Relaxed structures: TiCo5Al4

A uniaxial stress strained TiCo5Al4 along [110]. Positive strain is tensile. The atoms and the rest of the lattice relaxed, so that the only stress is the imposed one.

TiCo5Al4 (P4/mmm), +1% uniaxial strain along [110], spin-polarized, relaxed in PBEsol (GPAW):
{"group": "Cmmm", "cell": {"a": 4.065, "b": 4.109, "c": 14.013}, "sites": [["Al", "4k", 0, 0, 0.2036], ["Al", "4k", 0, 0, 0.4009], ["Co", "2c", 0, 0.5, 0.5], ["Co", "4l", 0, 0.5, 0.1001], ["Co", "4l", 0, 0.5, 0.3013], ["Ti", "2a", 0, 0, 0]]}

TiCo5Al4 (P4/mmm), +2% uniaxial strain along [110], spin-polarized, relaxed in PBEsol (GPAW):
{"group": "Cmmm", "cell": {"a": 4.061, "b": 4.149, "c": 13.97}, "sites": [["Al", "4k", 0, 0, 0.2036], ["Al", "4k", 0, 0, 0.4009], ["Co", "2c", 0, 0.5, 0.5], ["Co", "4l", 0, 0.5, 0.1001], ["Co", "4l", 0, 0.5, 0.3013], ["Ti", "2a", 0, 0, 0]]}

TiCo5Al4 (P4/mmm), +3% uniaxial strain along [110], spin-polarized, relaxed in PBEsol (GPAW):
{"group": "Cmmm", "cell": {"a": 4.057, "b": 4.19, "c": 13.933}, "sites": [["Al", "4k", 0, 0, 0.2036], ["Al", "4k", 0, 0, 0.4009], ["Co", "2c", 0, 0.5, 0.5], ["Co", "4l", 0, 0.5, 0.1001], ["Co", "4l", 0, 0.5, 0.3013], ["Ti", "2a", 0, 0, 0]]}

TiCo5Al4 (P4/mmm), +3% uniaxial strain along [110], other dimensions held, spin-polarized, relaxed in PBEsol (GPAW):
{"group": "Cmmm", "cell": {"a": 4.068, "b": 4.19, "c": 14.063}, "sites": [["Al", "4k", 0, 0, 0.2035], ["Al", "4k", 0, 0, 0.4009], ["Co", "2c", 0, 0.5, 0.5], ["Co", "4l", 0, 0.5, 0.0999], ["Co", "4l", 0, 0.5, 0.3012], ["Ti", "2a", 0, 0, 0]]}
